Relaxed structures: MoGe2

Films of MoGe2 with (001) faces were cut to different thicknesses. Each has the bulk's composition, and bare surfaces. The in-plane lattice was held at the bulk's, and all atoms relaxed.

The (001) surface of MoGe2 (Pnma), 4.3 Å film, relaxed in PBEsol (GPAW):
6
Lattice="6.3227 0 0 0 3.4346 0 0 0 15.9287" pbc="T T F"
Mo 1.616 0.859 6.72
Ge 3.458 2.576 6.941
Ge 5.517 0.859 7.416
Ge 0.806 2.576 8.512
Ge 2.865 0.859 8.988
Mo 4.707 2.576 9.209

The (001) surface of MoGe2 (Pnma), 12.8 Å film, relaxed in PBEsol (GPAW):
18
Lattice="6.3227 0 0 0 3.4346 0 0 0 24.4739" pbc="T T F"
Mo 1.646 0.859 6.634
Ge 3.446 2.576 7.022
Ge 5.493 0.859 7.401
Ge 0.841 2.576 8.329
Ge 2.766 0.859 9.139
Mo 4.766 2.576 9.38
Mo 1.585 2.576 10.799
Ge 5.929 0.859 11.086
Ge 4.022 2.576 11.858
Ge 2.301 0.859 12.616
Ge 0.393 2.576 13.388
Mo 4.738 0.859 13.675
Mo 1.557 0.859 15.094
Ge 3.557 2.576 15.335
Ge 5.482 0.859 16.145
Ge 0.83 2.576 17.073
Ge 2.876 0.859 17.452
Mo 4.676 2.576 17.84

The (001) surface of MoGe2 (Pnma), 17.1 Å film, relaxed in PBEsol (GPAW):
24
Lattice="6.3227 0 0 0 3.4346 0 0 0 28.7466" pbc="T T F"
Mo 1.645 0.859 6.632
Ge 3.445 2.576 7.02
Ge 5.491 0.859 7.396
Ge 0.839 2.576 8.324
Ge 2.767 0.859 9.133
Mo 4.764 2.576 9.381
Mo 1.588 2.576 10.794
Ge 5.931 0.859 11.076
Ge 4.031 2.576 11.864
Ge 2.309 0.859 12.597
Ge 0.39 2.576 13.363
Mo 4.736 0.859 13.698
Mo 1.575 0.859 15.049
Ge 3.551 2.576 15.384
Ge 5.471 0.859 16.15
Ge 0.87 2.576 16.883
Ge 2.77 0.859 17.671
Mo 4.749 2.576 17.952
Mo 1.603 2.576 19.366
Ge 5.928 0.859 19.614
Ge 4 2.576 20.422
Ge 2.329 0.859 21.351
Ge 0.284 2.576 21.727
Mo 4.807 0.859 22.114
